Crystal record: SrAu6Ge (R-3m)

The starting structure is a calculated one from the Alexandria database (agm003769996).

How was it computed?
Our DFT code relaxed the cell in r2SCAN, with our DFT code's soft PAW datasets, plane waves to 500 eV, Gaussian smearing of 0.1 eV. A copy was also relaxed with PBEsol (our DFT code) and the machine-learned potential PET-OMat-S.

Computing times, on virtual CPUs of a shared AMD EPYC server
Method | k-points | One run
r2SCAN (our DFT code) | 7×7×7 | 74 s on 1 CPU
r2SCAN (VASP) | 7×7×7 | not given
PBEsol (our DFT code) | 7×7×7 | 48 s on 1 CPU
v2-sregTM (VASP) | 7×7×7 | not given
HSE06 (our DFT code) | 7×7×7 | 44 s on 12 CPUs
PET-OMat-S | n/a | under 1 s on 1 CPU
One run is the wall time to compute the 8-atom cell from scratch, at fixed geometry with those k-points, plus any analysis of its bands, orbitals and charges, which differs between methods.

The density of states is a broadened average over interpolated bands, and can be 20% or more from the value at the Fermi level itself.

What does the calculation predict?
Property | Method and value
Formation energy (eV/atom) | r2SCAN gives −0.284, PBEsol gives −0.237, PET-OMat-S gives −0.284
Volume per atom (Å³) | r2SCAN gives 22.07, PBEsol gives 21.48, PET-OMat-S gives 22.74
Bulk modulus (GPa) | PBEsol gives 99, PET-OMat-S gives 81
Density of states at E_F (states/eV per atom) | r2SCAN gives 0.32, PBEsol gives 0.33
Shear modulus (GPa) | PBEsol gives 12, PET-OMat-S gives 15
Highest phonon at Γ (cm⁻¹) | PBEsol gives 229, PET-OMat-S gives 207

It has no band gap in r2SCAN. It has none in HSE06 either.

What is known of its stability?
At 0 K, PBEsol finds no imaginary vibration at the zone centre.

Where are the atoms?
The crystal is trigonal (R-3m). Its primitive cell in extended XYZ format, in Å:
8
Lattice="3.4401 1.9862 4.3061 -3.4401 1.9862 4.3061 0 -3.9723 4.3061" pbc="T T T"
Ge 0 0 6.459
Sr 0 0 0
Au -2.078 1.2 7.281
Au 2.078 -1.2 5.638
Au 0 -2.4 7.281
Au 0 2.4 5.638
Au 2.078 1.2 7.281
Au -2.078 -1.2 5.638